Relaxed structures: CaCO3

A uniaxial stress strained CaCO3 along [001]. Positive strain is tensile. The atoms and the rest of the lattice relaxed, so that the only stress is the imposed one.

CaCO3 (Pnma), -2% uniaxial strain along [001], relaxed in PBE (VASP):
{"group": "Pnma", "cell": {"a": 6.728, "b": 8.57, "c": 4.452}, "sites": [["C", "4c", 0.1353, 0.25, 0.4761], ["Ca", "4a", 0, 0, 0], ["O", "4c", 0.0393, 0.25, 0.225], ["O", "8d", 0.1833, 0.1176, 0.6004]]}

CaCO3 (Pnma), -1% uniaxial strain along [001], relaxed in PBE (VASP):
{"group": "Pnma", "cell": {"a": 6.697, "b": 8.546, "c": 4.497}, "sites": [["C", "4c", 0.1351, 0.25, 0.4768], ["Ca", "4a", 0, 0, 0], ["O", "4c", 0.0415, 0.25, 0.2257], ["O", "8d", 0.1823, 0.1173, 0.6011]]}

CaCO3 (Pnma), +1% uniaxial strain along [001], relaxed in PBE (VASP):
{"group": "Pnma", "cell": {"a": 6.639, "b": 8.496, "c": 4.588}, "sites": [["C", "4c", 0.1347, 0.25, 0.4783], ["Ca", "4a", 0, 0, 0], ["O", "4c", 0.0455, 0.25, 0.2278], ["O", "8d", 0.1802, 0.1167, 0.6024]]}

CaCO3 (Pnma), +2% uniaxial strain along [001], relaxed in PBE (VASP):
{"group": "Pnma", "cell": {"a": 6.611, "b": 8.47, "c": 4.634}, "sites": [["C", "4c", 0.1344, 0.25, 0.4791], ["Ca", "4a", 0, 0, 0], ["O", "4c", 0.0475, 0.25, 0.2291], ["O", "8d", 0.1792, 0.1164, 0.603]]}

CaCO3 (Pnma), +2% uniaxial strain along [001], other dimensions held, relaxed in PBE (VASP):
{"group": "Pnma", "cell": {"a": 6.668, "b": 8.522, "c": 4.634}, "sites": [["C", "4c", 0.1358, 0.25, 0.4781], ["Ca", "4a", 0, 0, 0], ["O", "4c", 0.0491, 0.25, 0.2282], ["O", "8d", 0.1802, 0.117, 0.6019]]}
